Hexagonal RbCdCl3 from first principles

RbCdCl3 was modelled from CsCdBr3 (Pm-3m) by replacing Cs by Rb, then relaxing it anew from a structure of space group P63mc, then replacing Br by Cl.

Method
The geometry is from r2SCAN (VASP, 450 eV cutoff) under symmetry constraints. Single-point runs followed with the hybrid HSE06@PBE (GPAW). Values from PBEsol (VASP) and the machine-learned potential PET-OMAD-S+D3(BJ) follow a separate relaxation.

Computing times, on virtual CPUs of a shared Intel Xeon server
Method | k-points | One run
r2SCAN (VASP) | 4×4×4 | not given
PBEsol (VASP) | 4×4×4 | not given
rSCAN (Quantum ESPRESSO) | 4×4×4 | 3.8 min on 4 CPUs
HSE06@PBE (GPAW) | 2×2×2 | not given
PET-OMAD-S+D3(BJ) | n/a | under 1 s on 1 CPU
One run is the wall time to compute the 10-atom cell from scratch, at fixed geometry with those k-points, plus any analysis of its bands, orbitals and charges, which differs between methods.

A machine-learned potential finds that this structure, once disturbed, distorts and gains at least 8 meV per atom. The relaxed crystal lies within 0.1 Å of the higher symmetry P63/mmc. In a test of crystals so near a higher symmetry, about one in twenty had stopped over 1 meV per atom short of its minimum.

Structure
The crystal is hexagonal (P63mc). Its primitive cell in fractional coordinates:
a, b, c = 7.2, 7.2, 6.463 Å; α, β, γ = 90°, 90°, 120°
Cl 0.3342 0.1671 0.6306
Cl 0.1671 0.3342 0.1306
Cl 0.8329 0.1671 0.6306
Cl 0.6658 0.8329 0.1306
Cl 0.8329 0.6658 0.6306
Cl 0.1671 0.8329 0.1306
Cd 0 0 0.3807
Cd 0 0 0.8807
Rb 0.3333 0.6667 0.6357
Rb 0.6667 0.3333 0.1357

Properties
Property | r2SCAN | HSE06@PBE | PBEsol | PET-OMAD-S+D3(BJ)
Band gap (eV) | 4.21 | 4.82 | 3.45 | n/a
Formation energy (eV/atom) | −1.718 | n/a | −1.485 | −1.567
Volume per atom (Å³) | 29.02 | n/a | 28.28 | 26.51
Harmonic-mean electron mass (m_e) | 0.428 | n/a | 0.391 | n/a
Highest TO phonon at Γ (cm⁻¹) | n/a | n/a | 259 | 274

In r2SCAN the gap is direct; the valence edge is mainly Cl p; the conduction edge is mainly Cd s, Cl s and Cl p.

Stability
At 0 K, PBEsol finds a vibration that is very soft or unstable.